Relaxed structures from a DFT study of Sc on Al's site in AlAs (F-43m)

They can include metastable forms and reference structures, such as a clean host or a free molecule. Learned potentials proposed many of the starting structures, and made any amorphous part.

A periodic cell (Al26As27Sc), relaxed in r2SCAN:
54
Lattice="-8.5181 0 8.5181 0 8.5181 8.5181 -8.5181 8.5181 0" pbc="T T T"
Al -5.68 2.849 2.839
Al -2.866 0.011 2.864
Al -8.524 5.654 2.872
As -4.26 4.272 4.259
As -7.102 7.108 4.255
As -9.939 9.947 4.259
Al -5.653 0.012 5.653
Al -8.518 2.849 5.676
Al -2.838 2.849 5.678
Al -11.353 5.677 5.683
Al -5.68 5.691 5.677
Al -8.52 8.523 5.678
Al -5.678 11.355 5.68
As -7.096 4.27 7.095
As -9.938 7.105 7.098
As -4.26 7.107 7.1
As -12.775 9.949 7.095
As -7.1 9.943 7.1
As -9.937 12.789 7.099
Al -11.36 2.851 8.522
Al -5.672 2.854 8.513
Al -14.164 5.653 8.515
Al -8.517 5.683 8.517
Al -2.873 5.654 8.519
Al -11.358 8.524 8.515
Al -5.679 8.522 8.521
Al -8.517 11.363 8.518
Sc -8.508 16.951 8.53
As -9.939 4.272 9.94
As -12.778 7.107 9.935
As -7.099 7.104 9.938
As -9.935 9.944 9.935
As -4.261 9.949 9.94
As -12.787 12.767 9.941
As -7.1 12.79 9.937
As -15.56 10.012 9.992
As -10.044 15.526 10.038
Al -8.52 2.854 11.364
Al -11.357 5.69 11.358
Al -5.682 5.678 11.354
Al -14.183 8.532 11.37
Al -8.515 8.524 11.358
Al -11.357 11.354 11.358
As -9.934 7.107 12.779
As -12.775 9.943 12.781
As -7.097 9.949 12.777
As -15.613 12.769 12.768
As -9.941 12.765 12.789
As -12.777 15.613 12.778
Al -8.514 5.655 14.166
Al -11.365 8.53 14.19
As -15.513 15.527 15.514
As -9.985 10 15.572
As -12.764 12.766 15.615

A periodic cell (Al26As27Sc, charge -2), relaxed in r2SCAN:
54
Lattice="-8.5181 0 8.5181 0 8.5181 8.5181 -8.5181 8.5181 0" pbc="T T T"
Al -5.689 8.504 2.84
As -4.273 4.247 4.248
As -7.116 7.087 4.239
As -9.946 9.936 4.24
Al -11.353 5.673 5.684
Al -5.692 5.678 5.674
Al -8.523 8.511 5.667
Al -2.834 8.499 5.677
Al -11.368 11.323 5.673
Al -8.52 14.146 5.67
As -7.102 4.271 7.083
As -9.945 7.115 7.096
As -4.255 7.086 7.1
As -12.808 9.928 7.091
As -7.096 9.942 7.075
As -9.948 12.751 7.088
Sc -8.508 0.038 8.52
Al -5.685 2.853 8.513
Al -8.531 5.671 8.508
Al -11.372 8.51 8.518
Al -5.688 8.51 8.503
Al -8.529 11.33 8.509
Al -11.354 14.151 8.517
Al -5.702 14.153 8.499
As -9.953 4.271 9.939
As -12.805 7.087 9.922
As -7.114 7.111 9.921
As -9.961 9.94 9.943
As -4.255 9.933 9.925
As -12.797 12.781 9.934
As -7.112 12.757 9.926
As -15.528 10.049 10.034
As -9.996 15.517 9.977
Al -11.365 5.678 11.347
Al -5.701 5.674 11.337
Al -5.698 11.324 11.342
Al -8.537 14.155 11.344
Al -11.35 17.002 11.338
Al -8.527 2.854 11.359
Al -8.535 8.508 11.351
Al -11.368 11.357 11.363
As -9.938 7.083 12.78
As -12.779 9.914 12.777
As -7.116 9.936 12.777
As -15.618 12.783 12.75
As -9.95 12.787 12.787
As -12.784 15.617 12.767
Al -14.2 11.357 14.181
Al -8.532 11.371 14.184
Al -14.227 16.998 14.191
As -10.026 10.035 15.524
As -15.58 15.509 15.548
As -12.771 12.78 15.608
Al -11.363 11.368 17.024

A periodic cell (Al26As27Sc, charge -2, atomic moments summing to 0.5 μB), relaxed in r2SCAN:
54
Lattice="-8.5181 0 8.5181 0 8.5181 8.5181 -8.5181 8.5181 0" pbc="T T T"
Al -5.678 8.51 2.846
As -9.939 9.944 4.25
As -4.26 4.269 4.258
As -7.104 7.099 4.259
Al -5.679 5.69 5.683
Al -8.517 8.521 5.676
Al -2.834 8.511 5.679
Al -11.363 11.343 5.677
Al -8.518 14.182 5.673
As -7.097 4.265 7.093
As -9.941 7.109 7.098
As -4.252 7.098 7.103
As -12.792 9.946 7.098
As -7.09 9.944 7.093
As -9.939 12.775 7.095
Al -11.363 2.855 8.506
Al -5.67 2.86 8.53
Al -8.518 5.675 8.518
Sc -17.022 8.515 8.527
Al -11.367 8.521 8.519
Al -5.668 8.52 8.517
Al -8.517 11.347 8.519
Al -11.354 14.184 8.523
Al -5.684 14.185 8.514
As -9.942 4.266 9.941
As -12.786 7.1 9.93
As -7.095 7.107 9.939
As -9.946 9.945 9.942
As -4.246 9.946 9.938
As -12.776 12.783 9.936
As -7.1 12.777 9.94
As -15.527 10.036 10.034
As -10.009 15.533 10.014
Al -11.36 5.69 11.352
Al -8.52 8.521 11.361
Al -5.676 11.344 11.358
Al -17.028 11.375 11.369
Al -11.367 11.362 11.374
Al -14.193 14.184 11.359
Al -8.521 14.188 11.36
Al -11.366 17.021 11.367
As -9.935 7.098 12.775
As -12.772 9.928 12.781
As -7.098 9.944 12.785
As -15.617 12.782 12.776
As -9.934 12.783 12.78
As -12.775 15.622 12.778
Al -14.181 11.362 14.186
Al -8.53 11.37 14.188
Al -11.357 14.181 14.198
Al -14.188 17.021 14.185
As -10.015 10.026 15.534
As -15.547 15.529 15.531
As -12.774 12.784 15.621

A periodic cell (Al26As27Sc, charge -1, atomic moments summing to 0.3 μB), relaxed in r2SCAN:
54
Lattice="-8.5181 0 8.5181 0 8.5181 8.5181 -8.5181 8.5181 0" pbc="T T T"
Sc -8.5 8.49 0.019
Al -5.678 8.52 2.842
As -4.261 4.269 4.257
As -7.109 7.104 4.25
As -9.942 9.945 4.251
Al -8.521 2.849 5.68
Al -11.348 5.675 5.687
Al -5.685 5.692 5.678
Al -8.518 8.525 5.676
Al -11.356 11.356 5.678
Al -8.507 14.17 5.663
As -7.096 4.275 7.093
As -9.937 7.115 7.101
As -4.254 7.101 7.103
As -12.786 9.944 7.092
As -7.094 9.949 7.093
As -9.937 12.78 7.098
Al -11.354 2.849 8.517
Al -5.675 2.856 8.516
Al -8.518 5.684 8.518
Al -11.36 8.524 8.519
Al -5.676 8.524 8.518
Al -8.517 11.356 8.519
Al -11.371 14.169 8.526
Al -5.669 14.167 8.51
As -9.941 4.275 9.942
As -12.785 7.103 9.928
As -7.099 7.114 9.936
As -9.942 9.948 9.943
As -4.252 9.947 9.941
As -12.79 12.776 9.94
As -7.101 12.781 9.935
As -15.541 10.038 10.015
As -10.016 15.518 10.016
Al -8.517 2.858 11.365
Al -11.356 5.692 11.353
Al -5.685 5.68 11.351
Al -8.517 8.524 11.361
Al -11.36 11.36 11.366
Al -5.684 11.356 11.353
Al -8.527 14.167 11.37
Al -11.364 17.022 11.362
As -9.931 7.101 12.783
As -12.777 9.93 12.778
As -7.096 9.948 12.784
As -15.612 12.778 12.764
As -9.939 12.775 12.797
As -12.775 15.619 12.778
Al -11.357 8.522 14.194
Al -14.19 11.361 14.193
Al -14.194 17.021 14.187
As -15.538 15.52 15.539
As -9.998 10.012 15.555
As -12.758 12.774 15.618

A periodic cell (Al63As64Sc), relaxed in r2SCAN:
128
Lattice="-11.3574 0 11.3574 0 11.3574 11.3574 -11.3574 11.3574 0" pbc="T T T"
Al -5.675 5.672 0.002
Al -5.68 2.838 2.842
Al -8.517 5.677 2.841
Al -2.839 5.68 2.84
Al -5.677 8.516 2.839
Al -11.355 14.216 2.86
As -4.26 4.261 4.259
As -7.099 7.1 4.259
As -9.938 9.936 4.259
As -12.779 12.777 4.26
Al -8.516 2.838 5.677
Al -2.841 2.839 5.68
Al -5.679 5.68 5.678
Al -14.197 8.513 5.685
Al -8.519 8.516 5.68
Al -2.838 8.516 5.677
Al -11.359 11.355 5.679
Al -5.678 11.352 5.68
Al -8.518 14.192 5.68
Al -11.358 17.03 5.677
As -7.098 4.261 7.098
As -9.939 7.096 7.097
As -4.259 7.1 7.098
As -12.777 9.938 7.1
As -7.099 9.936 7.098
As -15.619 12.776 7.096
As -9.94 12.775 7.099
As -12.779 15.617 7.096
Al -5.677 2.839 8.515
Al -14.194 5.674 8.521
Al -8.518 5.68 8.518
Al -2.841 5.676 8.516
Al -17.029 8.513 8.518
Al -11.357 8.515 8.518
Al -5.681 8.516 8.518
Al -14.198 11.357 8.516
Al -8.518 11.355 8.518
Al -2.859 11.359 8.499
Al -11.359 14.196 8.516
Al -5.679 14.191 8.519
Al -8.516 17.026 8.517
As -9.936 4.259 9.936
As -12.776 7.097 9.938
As -7.098 7.096 9.939
As -15.615 9.938 9.938
As -9.938 9.937 9.938
As -4.261 9.936 9.938
As -18.454 12.777 9.935
As -12.778 12.777 9.937
As -7.099 12.775 9.939
As -15.618 15.617 9.935
As -9.939 15.613 9.938
As -12.778 18.454 9.937
Al -11.357 5.676 11.357
Al -14.196 8.515 11.358
Al -8.518 8.515 11.357
Al -17.035 11.355 11.356
Al -11.357 11.356 11.357
Al -5.68 11.355 11.359
Al -19.855 14.215 11.359
Al -14.198 14.196 11.356
Al -8.517 14.195 11.359
Al -2.857 14.213 11.356
Al -17.038 17.03 11.356
Al -11.357 17.032 11.357
Al -14.228 19.843 11.361
Sc -11.353 22.675 11.362
As -12.778 4.26 12.779
As -15.617 7.096 12.776
As -9.938 7.097 12.777
As -18.454 9.936 12.776
As -12.777 9.937 12.777
As -7.1 9.937 12.777
As -21.225 12.848 12.846
As -15.615 12.775 12.775
As -9.937 12.776 12.778
As -4.261 12.777 12.78
As -18.444 15.624 12.779
As -12.776 15.613 12.776
As -7.097 15.616 12.779
As -15.634 18.435 12.783
As -9.938 18.454 12.777
As -12.868 21.205 12.867
Al -8.519 5.675 14.195
Al -11.357 8.515 14.197
Al -5.685 8.513 14.197
Al -19.853 11.36 14.219
Al -14.197 11.355 14.197
Al -8.517 11.357 14.198
Al -17.034 14.191 14.197
Al -11.356 14.195 14.198
Al -14.198 17.026 14.199
Al -11.363 19.842 14.228
Al -14.226 22.71 14.226
As -12.775 7.096 15.618
As -15.616 9.936 15.617
As -9.938 9.937 15.615
As -18.442 12.776 15.63
As -12.775 12.775 15.616
As -7.096 12.776 15.619
As -21.293 15.624 15.628
As -15.617 15.609 15.619
As -9.936 15.617 15.618
As -18.457 18.449 15.616
As -12.783 18.434 15.635
As -15.632 21.286 15.632
Al -8.517 8.513 17.03
Al -11.355 11.355 17.036
Al -14.195 14.191 17.037
Al -17.036 17.03 17.037
Al -11.357 17.029 17.039
Al -17.036 22.711 17.036
As -15.628 12.775 18.445
As -12.778 15.623 18.446
As -21.289 18.435 18.438
As -18.44 21.286 18.44
As -12.776 9.936 18.455
As -9.935 12.777 18.455
As -18.454 15.61 18.455
As -15.614 18.448 18.458
Al -22.71 19.843 19.845
Al -19.846 22.71 19.846
Al -11.36 14.213 19.858
As -12.842 12.842 21.231
As -21.205 21.205 21.205
As -15.626 15.623 21.295
As -18.437 18.434 21.29
Al -19.844 19.842 22.71

A periodic cell (Al26As27Sc), relaxed in HSE06:
54
Lattice="-8.5181 0 8.5181 0 8.5181 8.5181 -8.5181 8.5181 0" pbc="T T T"
Al -5.68 2.849 2.839
Al -2.866 0.011 2.864
Al -8.524 5.654 2.872
As -4.26 4.272 4.259
As -7.102 7.108 4.255
As -9.939 9.947 4.259
Al -5.653 0.012 5.653
Al -8.518 2.849 5.676
Al -2.838 2.849 5.678
Al -11.353 5.677 5.683
Al -5.68 5.691 5.677
Al -8.52 8.523 5.678
Al -5.678 11.355 5.68
As -7.096 4.27 7.095
As -9.938 7.105 7.098
As -4.26 7.107 7.1
As -12.775 9.949 7.095
As -7.1 9.943 7.1
As -9.937 12.789 7.099
Al -11.36 2.851 8.522
Al -5.672 2.854 8.513
Al -14.164 5.653 8.515
Al -8.517 5.683 8.517
Al -2.873 5.654 8.519
Al -11.358 8.524 8.515
Al -5.679 8.522 8.521
Al -8.517 11.363 8.518
Sc -8.508 16.951 8.53
As -9.939 4.272 9.94
As -12.778 7.107 9.935
As -7.099 7.104 9.938
As -9.935 9.944 9.935
As -4.261 9.949 9.94
As -12.787 12.767 9.941
As -7.1 12.79 9.937
As -15.56 10.012 9.992
As -10.044 15.526 10.038
Al -8.52 2.854 11.364
Al -11.357 5.69 11.358
Al -5.682 5.678 11.354
Al -14.183 8.532 11.37
Al -8.515 8.524 11.358
Al -11.357 11.354 11.358
As -9.934 7.107 12.779
As -12.775 9.943 12.781
As -7.097 9.949 12.777
As -15.613 12.769 12.768
As -9.941 12.765 12.789
As -12.777 15.613 12.778
Al -8.514 5.655 14.166
Al -11.365 8.53 14.19
As -15.513 15.527 15.514
As -9.985 10 15.572
As -12.764 12.766 15.615

A periodic cell (Al26As27Sc, charge -1, net moment 1 μB), relaxed in HSE06:
54
Lattice="-8.5181 0 8.5181 0 8.5181 8.5181 -8.5181 8.5181 0" pbc="T T T"
Sc -8.5 8.49 0.019
Al -5.678 8.52 2.842
As -4.261 4.269 4.257
As -7.109 7.104 4.25
As -9.942 9.945 4.251
Al -8.521 2.849 5.68
Al -11.348 5.675 5.687
Al -5.685 5.692 5.678
Al -8.518 8.525 5.676
Al -11.356 11.356 5.678
Al -8.507 14.17 5.663
As -7.096 4.275 7.093
As -9.937 7.115 7.101
As -4.254 7.101 7.103
As -12.786 9.944 7.092
As -7.094 9.949 7.093
As -9.937 12.78 7.098
Al -11.354 2.849 8.517
Al -5.675 2.856 8.516
Al -8.518 5.684 8.518
Al -11.36 8.524 8.519
Al -5.676 8.524 8.518
Al -8.517 11.356 8.519
Al -11.371 14.169 8.526
Al -5.669 14.167 8.51
As -9.941 4.275 9.942
As -12.785 7.103 9.928
As -7.099 7.114 9.936
As -9.942 9.948 9.943
As -4.252 9.947 9.941
As -12.79 12.776 9.94
As -7.101 12.781 9.935
As -15.541 10.038 10.015
As -10.016 15.518 10.016
Al -8.517 2.858 11.365
Al -11.356 5.692 11.353
Al -5.685 5.68 11.351
Al -8.517 8.524 11.361
Al -11.36 11.36 11.366
Al -5.684 11.356 11.353
Al -8.527 14.167 11.37
Al -11.364 17.022 11.362
As -9.931 7.101 12.783
As -12.777 9.93 12.778
As -7.096 9.948 12.784
As -15.612 12.778 12.764
As -9.939 12.775 12.797
As -12.775 15.619 12.778
Al -11.357 8.522 14.194
Al -14.19 11.361 14.193
Al -14.194 17.021 14.187
As -15.538 15.52 15.539
As -9.998 10.012 15.555
As -12.758 12.774 15.618

A periodic cell (Al26As27Sc, charge -2), relaxed in HSE06:
54
Lattice="-8.5181 0 8.5181 0 8.5181 8.5181 -8.5181 8.5181 0" pbc="T T T"
Al -5.698 8.502 2.829
As -7.119 7.091 4.238
As -9.943 9.932 4.239
As -4.272 4.248 4.251
Al -5.696 5.681 5.673
Al -8.523 8.51 5.67
Al -2.829 8.5 5.684
Al -11.362 11.323 5.674
Al -8.523 14.159 5.676
As -7.102 4.268 7.082
As -9.945 7.109 7.097
As -4.256 7.086 7.098
As -12.805 9.929 7.093
As -7.094 9.944 7.072
As -9.947 12.756 7.092
Sc -8.51 0.029 8.52
Al -5.694 2.847 8.514
Al -8.528 5.669 8.51
Al -11.367 8.51 8.518
Al -5.689 8.51 8.501
Al -8.529 11.329 8.509
Al -11.349 14.163 8.518
Al -5.706 14.163 8.502
As -9.955 4.268 9.936
As -12.802 7.089 9.921
As -7.11 7.11 9.922
As -9.963 9.944 9.946
As -4.257 9.93 9.926
As -12.796 12.778 9.922
As -7.114 12.76 9.924
As -15.544 10.034 10.02
As -9.988 15.528 9.975
Al -11.364 5.679 11.345
Al -5.698 5.668 11.336
Al -8.535 8.509 11.35
Al -5.699 11.327 11.34
Al -8.534 14.163 11.341
Al -11.349 17.001 11.338
Al -8.526 2.851 11.353
Al -11.371 11.36 11.367
As -9.94 7.086 12.779
As -12.78 9.902 12.774
As -7.113 9.934 12.775
As -15.627 12.785 12.753
As -9.941 12.786 12.787
As -12.788 15.62 12.768
Al -14.195 11.359 14.177
Al -8.531 11.364 14.188
Al -11.355 14.186 14.2
Al -14.228 17.001 14.196
As -10.014 10.022 15.534
As -12.773 12.781 15.617
As -15.585 15.522 15.556
Al -11.359 11.36 17.023

A periodic cell (Al26As27Sc), relaxed in DD-RSH-CAM:
54
Lattice="-8.5181 0 8.5181 0 8.5181 8.5181 -8.5181 8.5181 0" pbc="T T T"
Al -5.68 2.849 2.839
Al -2.866 0.011 2.864
Al -8.524 5.654 2.872
As -4.26 4.272 4.259
As -7.102 7.108 4.255
As -9.939 9.947 4.259
Al -5.653 0.012 5.653
Al -8.518 2.849 5.676
Al -2.838 2.849 5.678
Al -11.353 5.677 5.683
Al -5.68 5.691 5.677
Al -8.52 8.523 5.678
Al -5.678 11.355 5.68
As -7.096 4.27 7.095
As -9.938 7.105 7.098
As -4.26 7.107 7.1
As -12.775 9.949 7.095
As -7.1 9.943 7.1
As -9.937 12.789 7.099
Al -11.36 2.851 8.522
Al -5.672 2.854 8.513
Al -14.164 5.653 8.515
Al -8.517 5.683 8.517
Al -2.873 5.654 8.519
Al -11.358 8.524 8.515
Al -5.679 8.522 8.521
Al -8.517 11.363 8.518
Sc -8.508 16.951 8.53
As -9.939 4.272 9.94
As -12.778 7.107 9.935
As -7.099 7.104 9.938
As -9.935 9.944 9.935
As -4.261 9.949 9.94
As -12.787 12.767 9.941
As -7.1 12.79 9.937
As -15.56 10.012 9.992
As -10.044 15.526 10.038
Al -8.52 2.854 11.364
Al -11.357 5.69 11.358
Al -5.682 5.678 11.354
Al -14.183 8.532 11.37
Al -8.515 8.524 11.358
Al -11.357 11.354 11.358
As -9.934 7.107 12.779
As -12.775 9.943 12.781
As -7.097 9.949 12.777
As -15.613 12.769 12.768
As -9.941 12.765 12.789
As -12.777 15.613 12.778
Al -8.514 5.655 14.166
Al -11.365 8.53 14.19
As -15.513 15.527 15.514
As -9.985 10 15.572
As -12.764 12.766 15.615

A periodic cell (Al26As27Sc, charge -1, net moment 1 μB), relaxed in DD-RSH-CAM:
54
Lattice="-8.5181 0 8.5181 0 8.5181 8.5181 -8.5181 8.5181 0" pbc="T T T"
Sc -8.5 8.49 0.019
Al -5.678 8.52 2.842
As -4.261 4.269 4.257
As -7.109 7.104 4.25
As -9.942 9.945 4.251
Al -8.521 2.849 5.68
Al -11.348 5.675 5.687
Al -5.685 5.692 5.678
Al -8.518 8.525 5.676
Al -11.356 11.356 5.678
Al -8.507 14.17 5.663
As -7.096 4.275 7.093
As -9.937 7.115 7.101
As -4.254 7.101 7.103
As -12.786 9.944 7.092
As -7.094 9.949 7.093
As -9.937 12.78 7.098
Al -11.354 2.849 8.517
Al -5.675 2.856 8.516
Al -8.518 5.684 8.518
Al -11.36 8.524 8.519
Al -5.676 8.524 8.518
Al -8.517 11.356 8.519
Al -11.371 14.169 8.526
Al -5.669 14.167 8.51
As -9.941 4.275 9.942
As -12.785 7.103 9.928
As -7.099 7.114 9.936
As -9.942 9.948 9.943
As -4.252 9.947 9.941
As -12.79 12.776 9.94
As -7.101 12.781 9.935
As -15.541 10.038 10.015
As -10.016 15.518 10.016
Al -8.517 2.858 11.365
Al -11.356 5.692 11.353
Al -5.685 5.68 11.351
Al -8.517 8.524 11.361
Al -11.36 11.36 11.366
Al -5.684 11.356 11.353
Al -8.527 14.167 11.37
Al -11.364 17.022 11.362
As -9.931 7.101 12.783
As -12.777 9.93 12.778
As -7.096 9.948 12.784
As -15.612 12.778 12.764
As -9.939 12.775 12.797
As -12.775 15.619 12.778
Al -11.357 8.522 14.194
Al -14.19 11.361 14.193
Al -14.194 17.021 14.187
As -15.538 15.52 15.539
As -9.998 10.012 15.555
As -12.758 12.774 15.618

A periodic cell (Al26As27Sc, charge -2), relaxed in DD-RSH-CAM:
54
Lattice="-8.5181 0 8.5181 0 8.5181 8.5181 -8.5181 8.5181 0" pbc="T T T"
Al -5.696 8.502 2.831
As -7.117 7.092 4.238
As -9.942 9.933 4.24
As -4.272 4.248 4.251
Al -5.696 5.679 5.672
Al -8.522 8.509 5.67
Al -2.831 8.5 5.683
Al -11.362 11.323 5.674
Al -8.525 14.157 5.673
As -7.103 4.269 7.082
As -9.945 7.11 7.097
As -4.257 7.087 7.097
As -12.803 9.929 7.094
As -7.094 9.944 7.073
As -9.947 12.756 7.092
Sc -8.51 0.019 8.521
Al -5.691 2.848 8.512
Al -8.528 5.67 8.51
Al -11.367 8.509 8.518
Al -5.689 8.51 8.5
Al -8.529 11.328 8.509
Al -11.353 14.162 8.515
Al -5.703 14.161 8.505
As -9.954 4.269 9.936
As -12.802 7.09 9.922
As -7.11 7.111 9.922
As -9.963 9.943 9.945
As -4.258 9.93 9.925
As -12.795 12.779 9.924
As -7.114 12.76 9.924
As -15.546 10.035 10.018
As -9.993 15.528 9.979
Al -11.364 5.677 11.346
Al -5.699 5.669 11.336
Al -8.535 8.508 11.349
Al -5.698 11.327 11.341
Al -8.532 14.161 11.344
Al -11.353 17.005 11.341
Al -8.527 2.853 11.356
Al -11.37 11.358 11.366
As -9.941 7.087 12.779
As -12.78 9.905 12.774
As -7.114 9.934 12.773
As -15.625 12.786 12.754
As -9.943 12.786 12.787
As -12.788 15.619 12.768
Al -5.706 8.487 14.192
Al -14.196 11.357 14.178
Al -8.529 11.365 14.186
Al -11.354 14.187 14.201
As -10.012 10.023 15.536
As -12.774 12.781 15.615
As -15.581 15.522 15.552
Al -11.362 11.362 17.025
